Computed properties of ZrAgSn (P-62m)

ZrAgSn was modelled from ZrPtAl (P-62m) by replacing Pt by Ag, then replacing Al by Sn.

How was it computed?
r2SCAN: meta-GGA DFT, gave the structure
HSE06: hybrid DFT, relaxed for itself
PBEsol: plane-wave DFT, relaxed for itself

Computing times, on virtual CPUs of a shared AMD EPYC server
Method | k-points | One run
r2SCAN | 5×5×7 | 52 s on 1 CPU
PBEsol | 5×5×7 | 23 s on 1 CPU
r2SCAN (second run) | 5×5×7 | 32 s on 1 CPU
HSE06 | 5×5×7 | 58 s on 6 CPUs
One run is the wall time to compute the 9-atom cell from scratch, at fixed geometry with those k-points, plus any analysis of its bands, orbitals and charges, which differs between methods.

The cell's proportions changed by 50% as it relaxed. A machine-learned potential finds that this structure, once disturbed, distorts and gains at least 68 meV per atom. r2SCAN: This metal's shear constants change too much with the k-mesh or smearing to give. HSE06 tends to make a metal's bands too wide and its moments too large, so a GGA is often nearer to measurement. The density of states is a broadened average over interpolated bands, and can be 20% or more from the value at the Fermi level itself.

What does the calculation predict?
Property | r2SCAN | HSE06 | PBEsol
Formation energy (eV/atom) | −0.206 | −0.227 | −0.273
Volume per atom (Å³) | 20.71 | 20.67 | 20.12
Bulk modulus (GPa) | 106 | 106 | 112
Density of states at E_F (states/eV per atom) | 0.55 | 0.42 | 0.60

It has no band gap in r2SCAN, and the states at the Fermi level are mainly Zr d. It has none in HSE06 either. With 7×7×10 k-points in place of 5×5×7, r2SCAN gives a density of states at E_F of 0.62 states/eV per atom.

What is known of its stability?
At 0 K, PBEsol finds it unstable, with imaginary vibration at the zone centre (down to 50i cm⁻¹).

Where are the atoms?
data_ZrAgSn
_symmetry_space_group_name_H-M 'P-62m'
_symmetry_Int_Tables_number 189
_cell_length_a 8.066
_cell_length_b 8.066
_cell_length_c 3.309
_cell_angle_alpha 90
_cell_angle_beta 90
_cell_angle_gamma 120
loop_
_atom_site_label
_atom_site_fract_x
_atom_site_fract_y
_atom_site_fract_z
Sn1 0 0.3062 0.5
Zr1 0 0.6421 0
Ag1 0 0 0
Ag2 0.3333 0.6667 0.5